Relaxed structures from a DFT study of Ta on In's site in InP (F-43m)

They can include metastable forms, forms that only their symmetry keeps from distorting, and reference structures, such as a clean host or a free molecule. Many lattices were held, and may come from another functional.

A supercell with the defect (31 In, 32 P and 1 Ta atoms, charge +2), relaxed in r2SCAN:
64
Lattice="0 11.8937 0 -11.8937 0 0 0 0 11.8937" pbc="T T T"
In -5.948 0 0
Ta -0.001 0 0
In -2.985 2.985 0.04
In -5.948 5.946 0
In -0.001 5.947 0
In -8.91 8.909 0.041
P -10.503 1.391 1.391
P -1.392 10.502 1.392
P -4.469 1.484 1.484
P -7.447 4.447 1.487
P -1.485 4.469 1.484
P -10.411 7.425 1.484
P -4.449 7.446 1.486
P -7.426 10.41 1.484
In -2.985 0.04 2.985
In -5.948 2.979 2.98
In -0.041 2.985 2.985
In -8.915 5.946 2.98
In -2.98 5.948 2.979
In -11.854 8.909 2.985
In -5.946 8.914 2.98
In -8.91 11.853 2.985
P -7.447 1.486 4.448
P -10.408 4.448 4.448
P -1.487 7.446 4.448
P -4.449 10.407 4.448
P -1.484 1.484 4.469
P -4.462 4.461 4.462
P -7.433 7.432 4.462
P -10.411 10.41 4.469
In -5.948 0 5.947
In -0.001 0 5.947
In -8.915 2.979 5.946
In -2.98 2.979 5.948
In -5.948 5.947 5.947
In -0.001 5.947 5.947
In -8.915 8.914 5.948
In -2.98 8.914 5.946
P -10.411 1.483 7.425
P -4.449 1.486 7.446
P -1.487 4.447 7.446
P -7.433 4.461 7.433
P -10.408 7.446 7.446
P -4.462 7.432 7.432
P -7.447 10.407 7.446
P -1.485 10.41 7.425
In -8.91 0.04 8.91
In -11.854 2.984 8.91
In -5.946 2.979 8.915
In -8.915 5.948 8.915
In -2.98 5.946 8.915
In -5.948 8.914 8.915
In -0.041 8.909 8.909
In -2.985 11.853 8.909
P -7.425 1.484 10.41
P -4.449 4.448 10.408
P -10.411 4.469 10.41
P -7.447 7.446 10.407
P -1.484 7.425 10.41
P -4.469 10.41 10.41
P -1.392 1.391 10.503
P -10.503 10.502 10.503
In -8.91 2.984 11.854
In -2.985 8.909 11.853

A supercell with the defect (107 In, 108 P and 1 Ta atoms, charge +2), relaxed in r2SCAN:
216
Lattice="0 17.8406 0 -17.8406 0 0 0 0 17.8406" pbc="T T T"
In -11.867 0.001 -0.001
In -5.976 0 0.001
In -8.921 2.978 0
In -2.987 2.986 0.045
In -5.939 5.939 0.003
In 0.001 5.974 -0.001
In -14.862 8.92 -0.001
In -8.92 8.92 -0.001
In -2.978 8.919 0
In -11.902 11.901 0.003
In -0.001 11.865 0
In -14.855 14.854 0.045
In -8.921 14.862 0
P -16.45 1.39 1.393
P -1.383 16.458 1.383
P -10.401 1.489 1.488
P -4.475 1.482 1.483
P -13.4 4.441 1.489
P -7.433 4.461 1.485
P -1.482 4.475 1.482
P -16.352 7.44 1.488
P -10.413 7.428 1.483
P -4.461 7.433 1.486
P -13.38 10.408 1.485
P -7.427 10.413 1.483
P -1.489 10.4 1.489
P -16.359 13.366 1.482
P -10.408 13.38 1.486
P -4.44 13.401 1.49
P -13.366 16.359 1.482
P -7.44 16.351 1.489
In -8.921 0 2.979
In -2.986 0.044 2.985
In -11.888 2.971 2.971
In -5.96 2.984 2.985
In -0.045 2.986 2.986
In -8.922 5.949 2.974
In -14.87 5.953 2.971
In -2.985 5.958 2.985
In -11.891 8.918 2.974
In -5.95 8.922 2.975
In 0 8.919 2.978
In -14.857 11.881 2.985
In -8.919 11.891 2.975
In -2.972 11.888 2.972
In -17.797 14.855 2.985
In -11.883 14.856 2.985
In -5.953 14.869 2.972
In -14.855 17.796 2.987
P -13.4 1.489 4.441
P -16.351 4.441 4.441
P -1.489 13.401 4.44
P -4.44 16.351 4.44
P -7.434 1.485 4.461
P -1.483 1.482 4.475
P -10.41 4.458 4.458
P -4.462 4.461 4.462
P -13.383 7.431 4.458
P -7.435 7.434 4.459
P -1.485 7.433 4.461
P -16.356 10.407 4.461
P -10.407 10.406 4.459
P -4.458 10.409 4.459
P -13.38 13.379 4.462
P -7.432 13.382 4.459
P -16.359 16.358 4.475
P -10.408 16.355 4.461
In -5.939 0.003 5.939
In -8.922 2.974 5.949
In -11.893 5.948 5.947
In -0.003 5.939 5.939
In -14.866 8.919 5.949
In -8.92 8.92 5.949
In -17.838 11.901 5.939
In -5.948 11.892 5.948
In -8.919 14.866 5.95
In -11.902 17.838 5.939
In -0.001 0 5.976
In -14.87 2.971 5.953
In -2.985 2.984 5.96
In -5.951 5.951 5.951
In -2.974 8.922 5.95
In -11.89 11.89 5.951
In -14.857 14.856 5.959
In -2.972 14.869 5.953
P -16.352 1.489 7.44
P -10.413 1.484 7.427
P -4.461 1.485 7.434
P -13.382 4.458 7.431
P -7.434 4.459 7.434
P -1.485 4.46 7.433
P -16.357 7.427 7.427
P -10.408 7.433 7.433
P -4.459 7.434 7.435
P -13.382 10.406 7.434
P -7.433 10.407 7.433
P -1.483 10.413 7.428
P -16.356 13.38 7.434
P -10.407 13.381 7.435
P -4.458 13.382 7.431
P -13.38 16.355 7.433
P -7.427 16.357 7.427
P -1.489 16.351 7.441
In -14.862 0 8.921
In -8.92 0.001 8.92
In -2.978 0 8.921
In -11.891 2.975 8.919
In -5.949 2.974 8.922
In 0 2.978 8.921
In -14.866 5.95 8.919
In -8.92 5.949 8.92
In -2.974 5.949 8.922
In -11.892 8.921 8.92
In -5.949 8.92 8.921
In 0.001 8.92 8.92
In -14.866 11.891 8.922
In -8.92 11.892 8.92
In -2.974 11.891 8.919
In -11.891 14.867 8.922
In -5.95 14.866 8.919
In 0 14.862 8.921
P -13.38 1.486 10.407
P -7.427 1.484 10.413
P -1.488 1.489 10.401
P -16.355 4.461 10.407
P -10.406 4.46 10.406
P -4.458 4.458 10.41
P -13.381 7.435 10.406
P -7.433 7.433 10.408
P -1.483 7.428 10.413
P -16.357 10.413 10.413
P -10.408 10.408 10.408
P -4.459 10.406 10.407
P -13.383 13.383 10.41
P -7.435 13.381 10.407
P -1.485 13.38 10.408
P -16.352 16.352 10.401
P -10.413 16.358 10.413
P -4.461 16.355 10.408
In -11.901 0.004 11.901
In 0.001 0.001 11.867
In -14.855 2.985 11.881
In -8.919 2.975 11.891
In -2.971 2.971 11.888
In -17.837 5.939 11.901
In -5.947 5.948 11.893
In -11.889 5.952 11.889
In -14.866 8.922 11.891
In -8.92 8.921 11.892
In -2.974 8.918 11.891
In -11.893 11.893 11.893
In -5.951 11.89 11.89
In -0.003 11.901 11.902
In -14.87 14.87 11.888
In -8.922 14.866 11.891
In -2.985 14.856 11.883
In -5.939 17.838 11.902
P -16.357 1.483 13.366
P -10.407 1.486 13.379
P -4.441 1.489 13.4
P -1.489 4.441 13.4
P -13.378 4.463 13.378
P -7.431 4.458 13.382
P -16.355 7.434 13.379
P -10.406 7.435 13.381
P -4.458 7.431 13.383
P -13.382 10.41 13.382
P -7.434 10.406 13.382
P -1.485 10.408 13.38
P -16.351 13.4 13.4
P -10.41 13.383 13.382
P -4.462 13.379 13.38
P -13.4 16.352 13.4
P -7.433 16.355 13.38
P -1.482 16.359 13.366
In -14.855 0.043 14.855
In -8.921 0 14.862
In -17.797 2.985 14.855
In -11.881 2.985 14.855
In -5.953 2.971 14.87
In -8.919 5.95 14.866
In -14.855 5.959 14.855
In -2.971 5.952 14.87
In -11.891 8.922 14.866
In -5.949 8.919 14.866
In 0.001 8.92 14.862
In -14.869 11.888 14.869
In -8.922 11.891 14.866
In -2.985 11.881 14.857
In -11.888 14.87 14.87
In -5.959 14.856 14.857
In -0.045 14.854 14.855
In -2.987 17.796 14.855
P -13.366 1.483 16.357
P -7.44 1.489 16.352
P -4.441 4.441 16.351
P -16.357 4.474 16.357
P -10.407 4.461 16.355
P -13.38 7.434 16.355
P -7.427 7.427 16.357
P -1.488 7.44 16.352
P -16.352 10.401 16.352
P -10.413 10.413 16.357
P -4.461 10.407 16.356
P -13.4 13.4 16.351
P -7.434 13.38 16.356
P -1.483 13.366 16.359
P -10.401 16.352 16.352
P -4.475 16.358 16.359
P -1.393 1.39 16.451
P -16.45 16.448 16.45
Ta -17.836 0.004 17.836
In -14.855 2.985 17.797
In -11.901 5.939 17.837
In -5.939 11.901 17.838
In -2.985 14.855 17.797

A supercell with the defect (31 In, 32 P and 1 Ta atoms, charge +2), relaxed in HSE06 with r2SCAN's correction to the forces for the k-mesh:
64
Lattice="0 11.8446 0 -11.8446 0 0 0 0 11.8446" pbc="T T T"
In -5.924 -0.001 0.001
In -2.976 2.974 0.045
In -5.923 5.922 0.001
In -0.001 5.921 0.001
In -8.871 8.869 0.045
Ta -0.001 11.843 0.001
P -10.454 1.39 1.388
P -1.389 10.455 1.39
P -4.451 1.478 1.477
P -7.414 4.431 1.479
P -1.477 4.452 1.477
P -10.366 7.394 1.477
P -4.429 7.416 1.479
P -7.393 10.367 1.477
In -2.975 0.042 2.976
In -5.925 2.967 2.968
In -0.045 2.974 2.976
In -8.878 5.92 2.968
In -2.968 5.924 2.967
In -11.802 8.869 2.976
In -5.92 8.877 2.968
In -8.871 11.8 2.976
P -7.414 1.481 4.429
P -10.364 4.431 4.429
P -4.442 4.444 4.442
P -7.401 7.403 4.442
P -1.479 7.416 4.429
P -4.429 10.366 4.429
P -1.477 1.479 4.451
P -10.366 10.368 4.451
In -5.923 -0.001 5.923
In -0.001 -0.001 5.924
In -8.878 2.966 5.921
In -2.968 2.967 5.925
In -5.923 5.922 5.923
In -0.001 5.922 5.923
In -8.878 8.877 5.925
In -2.968 8.877 5.921
P -10.365 1.479 7.393
P -4.429 1.481 7.414
P -7.401 4.444 7.401
P -1.479 4.43 7.414
P -10.364 7.416 7.414
P -4.442 7.403 7.401
P -7.414 10.365 7.414
P -1.477 10.368 7.393
In -8.869 0.042 8.87
In -11.801 2.974 8.87
In -5.921 2.966 8.878
In -8.878 5.923 8.878
In -2.968 5.919 8.878
In -5.925 8.876 8.878
In -0.044 8.869 8.87
In -2.976 11.8 8.871
P -7.392 1.479 10.366
P -4.429 4.431 10.363
P -10.365 4.452 10.366
P -7.414 7.416 10.364
P -1.477 7.394 10.366
P -4.451 10.367 10.366
P -1.388 1.39 10.454
P -10.454 10.457 10.454
In -8.87 2.974 11.802
In -2.975 8.869 11.802

A supercell with the defect (31 In, 32 P and 1 Ta atoms, charge +2), relaxed in PBEsol with r2SCAN's correction to the forces for the k-mesh:
64
Lattice="0 11.8636 0 -11.8636 0 0 0 0 11.8636" pbc="T T T"
In -5.932 0 0
Ta 0.001 0.001 -0.001
In -2.975 2.973 0.038
In -5.933 5.931 0
In 0 5.932 0
In -8.891 8.889 0.038
P -10.475 1.388 1.386
P -1.382 10.481 1.383
P -4.456 1.48 1.479
P -7.425 4.438 1.483
P -1.478 4.459 1.477
P -10.384 7.408 1.478
P -4.436 7.428 1.483
P -7.405 10.386 1.478
In -2.976 0.035 2.976
In -5.933 2.968 2.972
In -0.038 2.974 2.974
In -8.895 5.931 2.972
In -2.974 5.928 2.973
In -11.828 8.887 2.977
In -5.935 8.89 2.974
In -8.891 11.825 2.974
P -7.427 1.483 4.436
P -10.38 4.437 4.436
P -1.484 7.427 4.436
P -4.436 10.38 4.436
P -1.478 1.481 4.455
P -4.45 4.449 4.45
P -7.414 7.414 4.45
P -10.383 10.385 4.456
In -5.933 0 5.932
In 0 0 5.932
In -8.893 2.971 5.933
In -2.971 2.969 5.934
In -5.932 5.931 5.932
In 0 5.931 5.932
In -8.895 8.892 5.934
In -2.974 8.89 5.936
P -10.382 1.481 7.405
P -4.436 1.484 7.426
P -1.482 4.438 7.425
P -7.412 4.452 7.411
P -10.38 7.428 7.426
P -4.45 7.413 7.415
P -7.425 10.381 7.425
P -1.478 10.386 7.405
In -8.889 0.035 8.89
In -11.827 2.974 8.89
In -5.933 2.971 8.893
In -8.893 5.931 8.893
In -2.972 5.93 8.895
In -5.933 8.891 8.895
In -0.038 8.889 8.89
In -2.975 11.825 8.89
P -7.405 1.481 10.382
P -4.436 4.437 10.38
P -10.382 4.459 10.383
P -7.427 7.428 10.38
P -1.478 7.408 10.383
P -4.455 10.385 10.384
P -1.386 1.389 10.475
P -10.475 10.478 10.475
In -8.889 2.974 11.828
In -2.976 8.887 11.828
